Trigonal Zr2Pt3In2 from first principles

Zr2Pt3In2 was built from Zr2Ir3In2 (R-3m) by replacing Ir by Pt.

r2SCAN: meta-GGA DFT, gave the structure
HSE06: hybrid DFT, relaxed for itself
PBEsol: plane-wave DFT, relaxed for itself
SevenNet-l3i5: machine-learned potential, relaxed for itself

Computing times, on virtual CPUs of a shared AMD EPYC server
Method | k-points | One run
r2SCAN | 10×10×10 | 1.7 min on 1 CPU
PBEsol | 10×10×10 | 61 s on 1 CPU
HSE06 | 8×8×8 | 48 s on 12 CPUs
SevenNet-l3i5 | n/a | under 1 s on 1 CPU
One run is the wall time to compute the 7-atom cell from scratch, at fixed geometry with those k-points, plus any analysis of its bands, orbitals and charges, which differs between methods.

A machine-learned potential finds that this structure, once disturbed, distorts and gains at least 9 meV per atom. HSE06 tends to make a metal's bands too wide and its moments too large, so a GGA is often nearer to measurement. The density of states is a broadened average over interpolated bands, and can be 20% or more from the value at the Fermi level itself.

data_Zr2Pt3In2
_symmetry_space_group_name_H-M 'R-3m'
_symmetry_Int_Tables_number 166
_cell_length_a 4.662
_cell_length_b 4.662
_cell_length_c 22.411
_cell_angle_alpha 90
_cell_angle_beta 90
_cell_angle_gamma 120
loop_
_atom_site_label
_atom_site_fract_x
_atom_site_fract_y
_atom_site_fract_z
Zr1 0 0 0.3811
In1 0 0 0.1314
Pt1 0 0 0
Pt2 0 0 0.2583

Property | r2SCAN | HSE06 | PBEsol | SevenNet-l3i5
Formation energy (eV/atom) | −0.835 | −0.890 | −0.737 | −0.798
Volume per atom (Å³) | 20.09 | 19.95 | 19.68 | 20.53
Bulk modulus (GPa) | n/a | n/a | n/a | 120
Density of states at E_F (states/eV per atom) | 0.53 | 0.39 | 0.59 | n/a
Highest phonon at Γ (cm⁻¹) | n/a | n/a | 194 | 172

It has no band gap in r2SCAN, and the states at the Fermi level are mainly Zr d and Pt d. It has none in HSE06 either.

At 0 K, PBEsol finds almost no stiffness against one strain.